Computed properties of La2Rh3Ge (P63/mmc)

The starting structure is a calculated one from the Alexandria database (agm002339729).

r2SCAN: meta-GGA DFT (our DFT code), gave the structure
HSE06: hybrid DFT (our DFT code), at the r2SCAN geometry
PBEsol: plane-wave DFT (our DFT code), relaxed for itself
MACE-MPA-0: machine-learned potential, relaxed for itself

Computing times, on virtual CPUs of a shared AMD EPYC server
Method | k-points | One run
r2SCAN (our DFT code) | 6×6×4 | 63 s on 1 CPU
r2SCAN (VASP) | 6×6×4 | not given
PBEsol (our DFT code) | 6×6×4 | 32 s on 1 CPU
r2SCAN (our DFT code, second run) | 6×6×4 | 42 s on 1 CPU
HSE06 (our DFT code) | 6×6×4 | 49 s on 8 CPUs
HISS (our DFT code) | 6×6×4 | 60 s on 8 CPUs
MACE-MPA-0 | n/a | under 1 s on 1 CPU
PBEsol+DMFT (w2dynamics) | 8×8×4 | not given
One run is the wall time to compute the 12-atom cell from scratch, at fixed geometry with those k-points, plus any analysis of its bands, orbitals and charges, which differs between methods. DMFT's k-points and times are for primitive cells, which can have fewer atoms, and one run covers its bands and all the iterations of its loop.

HSE06 tends to make a metal's bands too wide and its moments too large, so a GGA is often nearer to measurement. The density of states is a broadened average over interpolated bands, and can be 20% or more from the value at the Fermi level itself.

The crystal is hexagonal (P63/mmc). Its primitive cell in POSCAR format:
La2Rh3Ge
1.0
5.6801 0 0
-2.84 4.9191 0
0 0 8.1674
Ge Rh La
2 6 4
Direct
0 0 0
0 0 0.5
0.8337 0.6675 0.25
0.1663 0.3325 0.75
0.1663 0.8337 0.75
0.8337 0.1663 0.25
0.3325 0.1663 0.25
0.6675 0.8337 0.75
0.3333 0.6667 0.0625
0.6667 0.3333 0.9375
0.6667 0.3333 0.5625
0.3333 0.6667 0.4375

Property | Method and value
Formation energy (eV/atom) | r2SCAN gives −0.813, PBEsol gives −0.785, MACE-MPA-0 gives −0.820
Volume per atom (Å³) | r2SCAN gives 19.02, PBEsol gives 18.42, MACE-MPA-0 gives 19.41
Bulk modulus (GPa) | PBEsol gives 139, MACE-MPA-0 gives 118
Density of states within 0.4 eV of E_F (states/eV per atom) | r2SCAN gives 0.65, HSE06 gives 0.54, PBEsol gives 0.67
Highest phonon at Γ (cm⁻¹) | PBEsol gives 230, MACE-MPA-0 gives 203

It has no band gap in r2SCAN. It has none in HSE06 or HISS either. Dynamical mean-field theory (PBEsol+DMFT in w2dynamics; U = 4.5 eV and J = 0.67 eV on Rh d; no 4f states) describes the paramagnet at 600 K. Such results depend on U and J. The paramagnet is a Fermi liquid. It has a mass enhancement of 1.1 and no large unscreened d moment.

At 0 K, PBEsol finds no imaginary vibration at the zone centre.